Ta4Mo3Pt (Pmmm)

This crystal was modelled from Nb4Mo3Ru (Pmmm) by replacing Ru by Pt, then replacing Nb by Ta.

The geometry is from r2SCAN (our DFT code, 500 eV cutoff) under symmetry constraints. Values from the hybrid HSE06 (our DFT code), PBEsol (our DFT code) and the machine-learned potential MACE-MPA-0 follow a separate relaxation.

Computing times, on virtual CPUs of a shared AMD EPYC server
Method | k-points | One run
r2SCAN (our DFT code) | 12×8×4 | 91 s on 1 CPU
PBEsol (our DFT code) | 12×8×4 | 52 s on 1 CPU
r2SCAN+D3(BJ)-ATM (our DFT code) | 12×8×4 | 63 s on 1 CPU
SCAN+rVV10 (VASP) | 12×8×4 | not given
HSE06 (our DFT code) | 10×7×3 | 64 s on 4 CPUs
MACE-MPA-0 | n/a | under 1 s on 1 CPU
One run is the wall time to compute the 8-atom cell from scratch, at fixed geometry with those k-points, plus any analysis of its bands, orbitals and charges, which differs between methods.

HSE06 tends to make a metal's bands too wide and its moments too large, so a GGA is often nearer to measurement. The density of states is a broadened average over interpolated bands, and can be 20% or more from the value at the Fermi level itself.

data_Ta4Mo3Pt
_symmetry_space_group_name_H-M 'Pmmm'
_symmetry_Int_Tables_number 47
_cell_length_a 3.258
_cell_length_b 4.537
_cell_length_c 8.994
_cell_angle_alpha 90
_cell_angle_beta 90
_cell_angle_gamma 90
loop_
_atom_site_label
_atom_site_fract_x
_atom_site_fract_y
_atom_site_fract_z
Ta1 0 0 0
Ta2 0 0 0.5
Ta3 0 0.5 0.2444
Mo1 0.5 0.5 0
Mo2 0.5 0 0.2571
Pt1 0.5 0.5 0.5

Property | r2SCAN | HSE06 | PBEsol | MACE-MPA-0
Formation energy (eV/atom) | −0.330 | −0.380 | −0.300 | −0.296
Volume per atom (Å³) | 16.62 | 16.53 | 16.32 | 16.87
Bulk modulus (GPa) | n/a | n/a | 252 | 260
Density of states within 0.4 eV of E_F (states/eV per atom) | 0.58 | 0.44 | 0.63 | n/a
Shear modulus (GPa) | n/a | n/a | 99 | 90
Debye temperature from elasticity (K) | n/a | n/a | 335 | 321

It has no band gap in r2SCAN, and the states at the Fermi level are mainly Ta d and Mo d. It has none in HSE06 either.

At 0 K, r2SCAN finds no imaginary vibration at the zone centre, though MACE-MPA-0 finds it unstable, with imaginary vibration in a supercell of 64 atoms (down to 66i cm⁻¹).